Relaxed structures: TiW2

In TiW2, every Ti atom was replaced by Al, Nb or Ta. Each began in the structure of TiW2, and the atoms and the lattice relaxed within its symmetry.

TiW2 (Fmmm), relaxed in r2SCAN (our DFT code):
{"group": "Fmmm", "cell": {"a": 3.164, "b": 4.514, "c": 13.425}, "sites": [["Ti", "4a", 0, 0, 0], ["W", "8i", 0, 0, 0.3319]]}

TiW2 (Fmmm), relaxed in rev-vdW-DF2 (CP2K):
{"group": "Fmmm", "cell": {"a": 3.155, "b": 4.512, "c": 13.428}, "sites": [["Ti", "4a", 0, 0, 0], ["W", "8i", 0, 0, 0.3322]]}

AlW2 (Fmmm), relaxed in r2SCAN (our DFT code):
{"group": "Fmmm", "cell": {"a": 3.176, "b": 4.489, "c": 13.043}, "sites": [["Al", "4a", 0, 0, 0], ["W", "8i", 0, 0, 0.3341]]}

AlW2 (Fmmm), relaxed in rev-vdW-DF2 (CP2K):
{"group": "Fmmm", "cell": {"a": 3.169, "b": 4.505, "c": 13.111}, "sites": [["Al", "4a", 0, 0, 0], ["W", "8i", 0, 0, 0.3339]]}

NbW2 (Fmmm), relaxed in rev-vdW-DF2 (CP2K):
{"group": "Fmmm", "cell": {"a": 3.2, "b": 4.533, "c": 13.653}, "sites": [["Nb", "4a", 0, 0, 0], ["W", "8i", 0, 0, 0.3305]]}
